Relaxed structures: TiCrIr6

One point defect at a time was put into TiCrIr6: Cr-on-Ir antisite (site 1 of 2); Cr-on-Ir antisite (site 2 of 2); C interstitial. The perfect cell has 24 atoms. Its lattice was held, and the atoms relaxed.

A neutral Cr-on-Ir antisite (site 1 of 2) in TiCrIr6 (P-6m2), 24-atom cell, spin-polarized, relaxed in r2SCAN:
24
Lattice="5.4344 0 4.3419 -2.7172 4.7063 4.3419 -2.7172 -4.7063 4.3419" pbc="T T T"
Ir -0.031 -1.578 2.193
Cr -1.356 -2.355 4.342
Ir 1.376 -2.337 4.336
Ir -2.671 -0.058 4.342
Ti 0.017 0.027 4.349
Ir 2.726 -0.018 4.338
Ir -1.339 2.355 4.346
Ir 1.337 2.359 4.339
Ir -1.366 -3.891 6.491
Ir 1.339 -3.905 6.5
Ir -0.018 -1.585 6.501
Cr 2.699 -1.558 6.451
Ir -4.071 0.808 6.525
Ir -1.383 0.793 6.526
Ir 1.375 0.788 6.52
Ir 4.06 0.794 6.513
Cr -0.008 3.142 6.513
Ir 2.722 3.121 6.506
Cr -2.736 -1.558 6.575
Ir 1.432 -2.364 8.683
Ir -2.723 -0.023 8.689
Ti 0.008 -0.004 8.684
Ir 1.343 2.369 8.687
Ti 2.702 4.678 8.677

A neutral Cr-on-Ir antisite (site 1 of 2) in TiCrIr6 (P-6m2), 24-atom cell, spin-polarized, relaxed in PBEsol:
24
Lattice="5.4103 0 4.3251 -2.7052 4.6855 4.3251 -2.7052 -4.6855 4.3251" pbc="T T T"
Ir -0.033 -1.573 2.195
Cr -1.349 -2.345 4.325
Ir 1.373 -2.325 4.323
Ir -2.668 -0.056 4.33
Ti 0.004 0.018 4.331
Ir 2.709 -0.023 4.321
Ir -1.33 2.351 4.329
Ir -1.36 -3.871 6.455
Ir 1.331 -3.888 6.478
Cr -2.7 -1.566 6.509
Ir -0.027 -1.578 6.464
Cr 2.712 -1.564 6.466
Ir -4.057 0.813 6.512
Ir -1.377 0.791 6.498
Ir 1.369 0.788 6.496
Ir 4.04 0.791 6.488
Cr -0.001 3.124 6.488
Ir 2.707 3.106 6.479
Ir -1.378 -2.335 8.64
Ir 1.42 -2.347 8.646
Ti 2.691 4.673 8.644
Ir -2.71 -0.027 8.652
Ti 0.005 -0.003 8.65
Ir 1.333 2.36 8.661

A neutral Cr-on-Ir antisite (site 2 of 2) in TiCrIr6 (P-6m2), 24-atom cell, spin-polarized, relaxed in r2SCAN:
24
Lattice="5.4344 0 4.3419 -2.7172 4.7063 4.3419 -2.7172 -4.7063 4.3419" pbc="T T T"
Ti 0.015 -0.007 0.044
Ir -1.377 -2.348 4.35
Ir -2.721 -0.03 4.349
Ti 0.005 -0.003 4.342
Ir 2.741 -0.034 4.322
Ir -1.334 2.371 4.335
Ir -1.338 -3.912 6.516
Cr 1.297 -3.887 6.513
Cr -2.711 -1.572 6.513
Ir 0.001 -1.592 6.509
Cr 2.747 -1.538 6.521
Ir -1.374 0.811 6.518
Ir 1.372 0.801 6.512
Ir 4.045 0.785 6.508
Ir -2.725 3.118 6.514
Cr -0.012 3.096 6.505
Ir 2.681 3.147 6.516
Ti 0.013 -0.01 8.64
Ir 1.389 -2.356 8.671
Ir -1.372 -2.339 8.676
Ir -2.699 -0.025 8.697
Ir -1.318 2.35 8.704
Ir 1.341 2.363 8.684
Ir 1.332 0.81 10.852

A neutral Cr-on-Ir antisite (site 2 of 2) in TiCrIr6 (P-6m2), 24-atom cell, spin-polarized, relaxed in PBEsol:
24
Lattice="5.4103 0 4.3251 -2.7052 4.6855 4.3251 -2.7052 -4.6855 4.3251" pbc="T T T"
Ti 0.008 -0.003 0.038
Ir -1.376 -2.334 4.331
Ti 0.003 -0.002 4.325
Ir 2.727 -0.032 4.303
Ir -1.326 2.364 4.319
Ir -1.323 -3.89 6.49
Cr 1.307 -3.878 6.488
Cr -2.698 -1.566 6.488
Ir 0.002 -1.595 6.485
Cr 2.72 -1.572 6.493
Ir -1.373 0.803 6.494
Ir 1.367 0.798 6.486
Ir 4.029 0.787 6.481
Ir -2.713 3.103 6.49
Cr 0.016 3.116 6.483
Ir 2.669 3.136 6.492
Ir -1.372 -2.326 8.644
Ir 1.383 -2.347 8.633
Ti 0.006 -0.005 8.612
Ir -2.686 -0.024 8.667
Ir 2.7 -0.034 8.656
Ir -1.314 2.34 8.673
Ir 1.332 2.354 8.65
Ir 1.324 0.807 10.809

A neutral C interstitial in TiCrIr6 (P-6m2), 24-atom cell, relaxed in r2SCAN:
25
Lattice="5.4344 0 4.3419 -2.7172 4.7063 4.3419 -2.7172 -4.7063 4.3419" pbc="T T T"
Ir -0.019 -1.514 2.139
Ir -1.377 -2.278 4.306
Ir 1.334 -2.258 4.344
Ti 0.003 0.047 4.279
Ir 2.731 0.048 4.296
Ir -1.341 2.427 4.304
Ir -1.464 0.769 6.445
Ir 1.469 0.771 6.445
Cr -0.005 3.38 6.435
Ir 1.34 -3.856 6.474
Ir -1.344 -3.847 6.48
Cr -2.726 -1.492 6.481
Ir -0.009 -1.55 6.499
Cr 2.727 -1.491 6.505
Ir 4.065 0.845 6.476
C -0.002 1.75 7.359
Ir 1.396 -2.286 8.645
Ir -2.741 0.024 8.648
Ir 2.727 0.008 8.645
Ti 2.716 -4.647 8.65
Ir -1.398 -2.283 8.654
Ti -0.001 -0.009 8.694
Ir 1.384 2.442 8.678
Ir 0.03 -1.525 10.81
Ir 1.376 0.837 10.812

A neutral C interstitial in TiCrIr6 (P-6m2), 24-atom cell, relaxed in PBEsol:
25
Lattice="5.4103 0 4.3251 -2.7052 4.6855 4.3251 -2.7052 -4.6855 4.3251" pbc="T T T"
Ir -0.016 -1.503 2.131
Ir -1.37 -2.268 4.289
Ir 1.324 -2.247 4.329
Ir 2.719 0.047 4.279
Ti 0.001 0.052 4.263
Ir -1.335 2.417 4.287
Ir -1.455 0.77 6.417
Ir 1.458 0.771 6.417
Cr -0.004 3.353 6.406
Ir -1.339 -3.832 6.455
Ir 1.335 -3.842 6.45
Cr -2.713 -1.489 6.452
Ir -0.01 -1.537 6.473
Cr 2.714 -1.488 6.477
Ir 4.049 0.843 6.451
C -0.003 1.726 7.354
Ti 2.705 -4.623 8.616
Ir -1.389 -2.272 8.618
Ir 1.388 -2.275 8.611
Ir -2.727 0.025 8.611
Ir 2.713 0.01 8.609
Ir 1.381 2.432 8.647
Ti -0.001 -0.006 8.658
Ir 0.027 -1.514 10.77
Ir 1.368 0.835 10.772
